Relaxed structures: In2Al3P2As3

Biaxial strain was applied to In2Al3P2As3 in the (11-20) plane. Positive strain is tensile. Indices refer to the conventional cell of the ordered crystal (R3m). The atoms and the rest of the lattice relaxed, so that the only stress is the imposed one.

In2Al3P2As3 (R3m), -0.5% biaxial strain in the (11-20) plane, relaxed in PBEsol (VASP):
{"group": "Cm", "cell": {"a": 7.016, "b": 4.085, "c": 16.704, "beta": 98.05}, "sites": [["Al", "2a", 0.0972, 0.5, 0.7905], ["Al", "2a", 0.2021, 0, 0.606], ["Al", "2a", 0.4015, 0, 0.2041], ["As", "2a", 0.0518, 0, 0.1575], ["As", "2a", 0.1458, 0.5, 0.9377], ["As", "2a", 0.3522, 0.5, 0.5589], ["In", "2a", 0.0008, 0, 0.9993], ["In", "2a", 0.3008, 0.5, 0.4004], ["P", "2a", 0.2495, 0, 0.7492], ["P", "2a", 0.4484, 0, 0.3462]]}

In2Al3P2As3 (R3m), -1% biaxial strain in the (11-20) plane, relaxed in PBEsol (VASP):
{"group": "Cm", "cell": {"a": 6.981, "b": 4.1, "c": 16.62, "beta": 98.05}, "sites": [["Al", "2a", 0.0977, 0.5, 0.7903], ["Al", "2a", 0.2021, 0, 0.6059], ["Al", "2a", 0.4015, 0, 0.204], ["As", "2a", 0.051, 0, 0.1577], ["As", "2a", 0.1456, 0.5, 0.9378], ["As", "2a", 0.3514, 0.5, 0.5591], ["In", "2a", 0.0018, 0, 0.9992], ["In", "2a", 0.3016, 0.5, 0.4003], ["P", "2a", 0.2493, 0, 0.7494], ["P", "2a", 0.448, 0, 0.3464]]}

In2Al3P2As3 (R3m), -1.5% biaxial strain in the (11-20) plane, relaxed in PBEsol (VASP):
{"group": "Cm", "cell": {"a": 6.946, "b": 4.116, "c": 16.536, "beta": 98.05}, "sites": [["Al", "2a", 0.0981, 0.5, 0.7901], ["Al", "2a", 0.2021, 0, 0.6058], ["Al", "2a", 0.4015, 0, 0.2038], ["As", "2a", 0.0502, 0, 0.1579], ["As", "2a", 0.1453, 0.5, 0.9379], ["As", "2a", 0.3506, 0.5, 0.5593], ["In", "2a", 0.0028, 0, 0.9991], ["In", "2a", 0.3024, 0.5, 0.4001], ["P", "2a", 0.2491, 0, 0.7496], ["P", "2a", 0.4478, 0, 0.3465]]}

In2Al3P2As3 (R3m), -1.5% biaxial strain in the (11-20) plane, other dimensions held, relaxed in PBEsol (VASP):
{"group": "Cm", "cell": {"a": 6.946, "b": 4.071, "c": 16.536, "beta": 98.05}, "sites": [["Al", "2a", 0.0976, 0.5, 0.7901], ["Al", "2a", 0.2021, 0, 0.6059], ["Al", "2a", 0.4014, 0, 0.2039], ["As", "2a", 0.0511, 0, 0.1578], ["As", "2a", 0.1456, 0.5, 0.9376], ["As", "2a", 0.3515, 0.5, 0.5591], ["In", "2a", 0.0017, 0, 0.9994], ["In", "2a", 0.3015, 0.5, 0.4004], ["P", "2a", 0.2494, 0, 0.7495], ["P", "2a", 0.4481, 0, 0.3463]]}
